Relaxed structures: Sr3Ga2As4

A uniaxial stress strained Sr3Ga2As4 along [010]. Positive strain is tensile. Indices refer to the conventional cell of the ordered crystal (C2/m). The atoms and the rest of the lattice relaxed, so that the only stress is the imposed one.

Sr3Ga2As4 (C2/m), -0.5% uniaxial strain along [010], relaxed in r2SCAN (VASP):
{"group": "C2/m", "cell": {"a": 14.263, "b": 4.228, "c": 10.183, "beta": 126.89}, "sites": [["As", "4i", 0.104, 0, 0.3909], ["As", "4i", 0.1899, 0.5, 0.1072], ["Ga", "4i", 0.1905, 0.5, 0.3439], ["Sr", "2a", 0, 0, 0], ["Sr", "4i", 0.1187, 0.5, 0.7565]]}

Sr3Ga2As4 (C2/m), -0.5% uniaxial strain along [010], relaxed in PBEsol (VASP):
{"group": "C2/m", "cell": {"a": 13.923, "b": 4.168, "c": 9.653, "beta": 124.4}, "sites": [["As", "4i", 0.1018, 0, 0.4046], ["As", "4i", 0.1869, 0.5, 0.0955], ["Ga", "4i", 0.1842, 0.5, 0.3435], ["Sr", "2a", 0, 0, 0], ["Sr", "4i", 0.122, 0.5, 0.7358]]}

Sr3Ga2As4 (C2/m), +0.5% uniaxial strain along [010], relaxed in r2SCAN (VASP):
{"group": "C2/m", "cell": {"a": 14.246, "b": 4.27, "c": 10.257, "beta": 127.32}, "sites": [["As", "4i", 0.104, 0, 0.3881], ["As", "4i", 0.1907, 0.5, 0.1089], ["Ga", "4i", 0.1913, 0.5, 0.3439], ["Sr", "2a", 0, 0, 0], ["Sr", "4i", 0.1179, 0.5, 0.7595]]}

Sr3Ga2As4 (C2/m), +0.5% uniaxial strain along [010], relaxed in PBEsol (VASP):
{"group": "C2/m", "cell": {"a": 13.865, "b": 4.21, "c": 9.667, "beta": 124.51}, "sites": [["As", "4i", 0.1016, 0, 0.4034], ["As", "4i", 0.187, 0.5, 0.0958], ["Ga", "4i", 0.1844, 0.5, 0.3435], ["Sr", "2a", 0, 0, 0], ["Sr", "4i", 0.1218, 0.5, 0.7368]]}

Sr3Ga2As4 (C2/m), +1% uniaxial strain along [010], relaxed in r2SCAN (VASP):
{"group": "C2/m", "cell": {"a": 14.235, "b": 4.291, "c": 10.288, "beta": 127.51}, "sites": [["As", "4i", 0.104, 0, 0.3868], ["As", "4i", 0.1911, 0.5, 0.1096], ["Ga", "4i", 0.1917, 0.5, 0.344], ["Sr", "2a", 0, 0, 0], ["Sr", "4i", 0.1177, 0.5, 0.7608]]}

Sr3Ga2As4 (C2/m), +1% uniaxial strain along [010], relaxed in PBEsol (VASP):
{"group": "C2/m", "cell": {"a": 13.836, "b": 4.231, "c": 9.675, "beta": 124.56}, "sites": [["As", "4i", 0.1016, 0, 0.4028], ["As", "4i", 0.1871, 0.5, 0.096], ["Ga", "4i", 0.1844, 0.5, 0.3435], ["Sr", "2a", 0, 0, 0], ["Sr", "4i", 0.1217, 0.5, 0.7372]]}

Sr3Ga2As4 (C2/m), +1% uniaxial strain along [010], other dimensions held, relaxed in r2SCAN (VASP) (doubtful):
{"group": "C2/m", "cell": {"a": 14.254, "b": 4.291, "c": 10.223, "beta": 127.12}, "sites": [["As", "4i", 0.1042, 0, 0.389], ["As", "4i", 0.1902, 0.5, 0.1081], ["Ga", "4i", 0.1911, 0.5, 0.3441], ["Sr", "2a", 0, 0, 0], ["Sr", "4i", 0.1188, 0.5, 0.7588]]}

Sr3Ga2As4 (C2/m), +1% uniaxial strain along [010], other dimensions held, relaxed in PBEsol (VASP):
{"group": "C2/m", "cell": {"a": 13.895, "b": 4.231, "c": 9.66, "beta": 124.45}, "sites": [["As", "4i", 0.1019, 0, 0.4036], ["As", "4i", 0.1867, 0.5, 0.0957], ["Ga", "4i", 0.1843, 0.5, 0.3439], ["Sr", "2a", 0, 0, 0], ["Sr", "4i", 0.1226, 0.5, 0.7372]]}
